Computed properties of K2NiZrO4 (F-43m)

This crystal was derived from K2MgSnO4 (F-43m; itself made from RbAlO2 by substitution) by replacing Sn by Zr, then replacing Mg by Ni.

Structure relaxed by PBE in the program GPAW. Relaxed separately: the machine-learned potential MACE-MPA-0.

Computing times, on virtual CPUs of a shared server
Method | k-points | One run
PBE (GPAW) | 7×7×7 | 3.1 min on 6 CPUs
MACE-MPA-0 | n/a | under 1 s on 1 CPU
One run is the wall time to compute the 8-atom cell from scratch, at fixed geometry with those k-points, plus any analysis of its bands, orbitals and charges, which differs between methods.

A machine-learned potential finds that this structure, once disturbed, distorts and gains at least 197 meV per atom. The density of states is a broadened average over interpolated bands, and can be 20% or more from the value at the Fermi level itself. PBE often misses the gap of magnetic compounds like this one. The spins were started parallel, and another order may lie lower.

The crystal is cubic (F-43m). Its primitive cell in extended XYZ format, in Å:
8
Lattice="0 4.4343 4.4343 4.4343 0 4.4343 4.4343 4.4343 0" pbc="T T T"
O 7.774 7.774 7.774
O 7.774 5.529 5.529
O 5.529 7.774 5.529
O 5.529 5.529 7.774
Ni 0 0 0
K 2.217 2.217 2.217
K 4.434 4.434 4.434
Zr 6.651 6.651 6.651

At 0 K, MACE-MPA-0 finds it unstable, with imaginary vibration at the zone centre (down to 180i cm⁻¹).

Formation energy (eV/atom): PBE gives −1.710
Spin moment per atom (μB): PBE gives 0.26
Volume per atom (Å³): PBE gives 21.80, MACE-MPA-0 gives 22.07
Density of states at E_F (states/eV per atom): PBE gives 0.72

It has no band gap in PBE, and the states at the Fermi level are mainly Ni d.